Relaxed structures: Cu2ZnSnS4

The crystal structure of Cu2ZnSnS4 was changed from I-4 to I-42m, P-42c or P-42m. The composition was held, and the atoms and the lattice relaxed within each structure's symmetry.

Cu2ZnSnS4 (I-4), relaxed in optB86b-vdW (VASP):
{"group": "I-4", "cell": {"a": 5.429, "c": 10.861}, "sites": [["Cu", "2a", 0, 0, 0], ["Cu", "2d", 0, 0.5, 0.75], ["S", "8g", 0.2333, 0.7411, 0.8796], ["Sn", "2c", 0, 0.5, 0.25], ["Zn", "2b", 0, 0, 0.5]]}

Cu2ZnSnS4 (I-4), relaxed in r2SCAN+SOC (our DFT code):
{"group": "I-4", "cell": {"a": 5.413, "c": 10.821}, "sites": [["Cu", "2a", 0, 0, 0], ["Cu", "2d", 0, 0.5, 0.75], ["S", "8g", 0.2357, 0.7422, 0.8791], ["Sn", "2c", 0, 0.5, 0.25], ["Zn", "2b", 0, 0, 0.5]]}

Cu2ZnSnS4 (I-4), relaxed in AM05 (SIESTA):
{"group": "I-4", "cell": {"a": 5.416, "c": 10.851}, "sites": [["Cu", "2a", 0, 0, 0], ["Cu", "2d", 0, 0.5, 0.75], ["S", "8g", 0.2311, 0.7406, 0.8799], ["Sn", "2c", 0, 0.5, 0.25], ["Zn", "2b", 0, 0, 0.5]]}

Cu2ZnSnS4 (I-42m), relaxed in r2SCAN+SOC (our DFT code):
{"group": "I-42m", "cell": {"a": 5.404, "c": 10.853}, "sites": [["Cu", "4d", 0, 0.5, 0.25], ["S", "8i", 0.2425, 0.2425, 0.8672], ["Sn", "2b", 0, 0, 0.5], ["Zn", "2a", 0, 0, 0]]}

Cu2ZnSnS4 (I-42m), relaxed in AM05 (SIESTA):
{"group": "I-42m", "cell": {"a": 5.414, "c": 10.856}, "sites": [["Cu", "4d", 0, 0.5, 0.25], ["S", "8i", 0.2409, 0.2409, 0.8651], ["Sn", "2b", 0, 0, 0.5], ["Zn", "2a", 0, 0, 0]]}

Cu2ZnSnS4 (P-42c), relaxed in r2SCAN+SOC (our DFT code):
{"group": "P-42c", "cell": {"a": 5.413, "c": 10.819}, "sites": [["Cu", "2b", 0, 0.5, 0.75], ["Cu", "2e", 0, 0, 0], ["S", "8n", 0.2351, 0.257, 0.6209], ["Sn", "2d", 0, 0.5, 0.25], ["Zn", "2f", 0.5, 0.5, 0]]}

Cu2ZnSnS4 (P-42c), relaxed in AM05 (SIESTA):
{"group": "P-42c", "cell": {"a": 5.417, "c": 10.84}, "sites": [["Cu", "2b", 0, 0.5, 0.75], ["Cu", "2e", 0, 0, 0], ["S", "8n", 0.2307, 0.2588, 0.6201], ["Sn", "2d", 0, 0.5, 0.25], ["Zn", "2f", 0.5, 0.5, 0]]}

Cu2ZnSnS4 (P-42m), relaxed in optB86b-vdW (VASP):
{"group": "P-42m", "cell": {"a": 5.426, "c": 5.436}, "sites": [["Cu", "2e", 0, 0.5, 0], ["S", "4n", 0.2589, 0.2589, 0.232], ["Sn", "1c", 0, 0, 0.5], ["Zn", "1b", 0.5, 0.5, 0.5]]}

Cu2ZnSnS4 (P-42m), relaxed in r2SCAN+SOC (our DFT code):
{"group": "P-42m", "cell": {"a": 5.405, "c": 5.424}, "sites": [["Cu", "2e", 0, 0.5, 0], ["S", "4n", 0.2578, 0.2578, 0.2344], ["Sn", "1c", 0, 0, 0.5], ["Zn", "1b", 0.5, 0.5, 0.5]]}

Cu2ZnSnS4 (P-42m), relaxed in AM05 (SIESTA):
{"group": "P-42m", "cell": {"a": 5.418, "c": 5.419}, "sites": [["Cu", "2e", 0, 0.5, 0], ["S", "4n", 0.2594, 0.2594, 0.2301], ["Sn", "1c", 0, 0, 0.5], ["Zn", "1b", 0.5, 0.5, 0.5]]}
